Relaxed structures: GaSe

In GaSe, one Ga atom in 24 (site 4 of 4) was replaced by Zn or Ge. All runs used one cell of 48 atoms, in which the atoms and the lattice relaxed.

Zn substituting for Ga (site 4 of 4) in GaSe (P63mc), 1 in 24, spin-polarized, relaxed in PBE+D3(BJ) (GPAW):
{"group": "P31m", "cell": {"a": 6.568, "c": 31.4}, "sites": [["Ga", "1a", 0, 0, 0.0368], ["Ga", "1a", 0, 0, 0.4625], ["Ga", "1a", 0, 0, 0.5406], ["Ga", "2b", "1/3", "2/3", 0.0402], ["Ga", "2b", "1/3", "2/3", 0.4625], ["Ga", "2b", "1/3", "2/3", 0.5406], ["Ga", "2b", "1/3", "2/3", 0.9618], ["Ga", "3c", 0, 0.3336, 0.2093], ["Ga", "3c", 0, 0.3336, 0.2874], ["Ga", "3c", 0, 0.6665, 0.7921], ["Ga", "3c", 0, 0.6665, 0.714], ["Se", "1a", 0, 0, 0.1722], ["Se", "1a", 0, 0, 0.3249], ["Se", "1a", 0, 0, 0.6765], ["Se", "1a", 0, 0, 0.8293], ["Se", "2b", "1/3", "2/3", 0.1719], ["Se", "2b", "1/3", "2/3", 0.3251], ["Se", "2b", "1/3", "2/3", 0.6764], ["Se", "2b", "1/3", "2/3", 0.8294], ["Se", "3c", 0, 0.3333, 0.425], ["Se", "3c", 0, 0.3333, 0.578], ["Se", "3c", 0, 0.6621, 0.9264], ["Se", "3c", 0, 0.6685, 0.0769], ["Zn", "1a", 0, 0, 0.959]]}

Ge substituting for Ga (site 4 of 4) in GaSe (P63mc), 1 in 24, relaxed in PBE+D3(BJ) (GPAW):
{"group": "P31m", "cell": {"a": 6.561, "c": 31.798}, "sites": [["Ga", "1a", 0, 0, 0.0407], ["Ga", "1a", 0, 0, 0.4628], ["Ga", "1a", 0, 0, 0.5399], ["Ga", "2b", "1/3", "2/3", 0.0406], ["Ga", "2b", "1/3", "2/3", 0.4628], ["Ga", "2b", "1/3", "2/3", 0.5399], ["Ga", "2b", "1/3", "2/3", 0.9634], ["Ga", "3c", 0, 0.3336, 0.2892], ["Ga", "3c", 0, 0.3336, 0.212], ["Ga", "3c", 0, 0.6668, 0.7893], ["Ga", "3c", 0, 0.6669, 0.7121], ["Ge", "1a", 0, 0, 0.9589], ["Se", "1a", 0, 0, 0.175], ["Se", "1a", 0, 0, 0.3262], ["Se", "1a", 0, 0, 0.675], ["Se", "1a", 0, 0, 0.8266], ["Se", "2b", "1/3", "2/3", 0.1748], ["Se", "2b", "1/3", "2/3", 0.3263], ["Se", "2b", "1/3", "2/3", 0.6751], ["Se", "2b", "1/3", "2/3", 0.8265], ["Se", "3c", 0, 0.3333, 0.4256], ["Se", "3c", 0, 0.3334, 0.577], ["Se", "3c", 0, 0.653, 0.924], ["Se", "3c", 0, 0.6638, 0.0778]]}
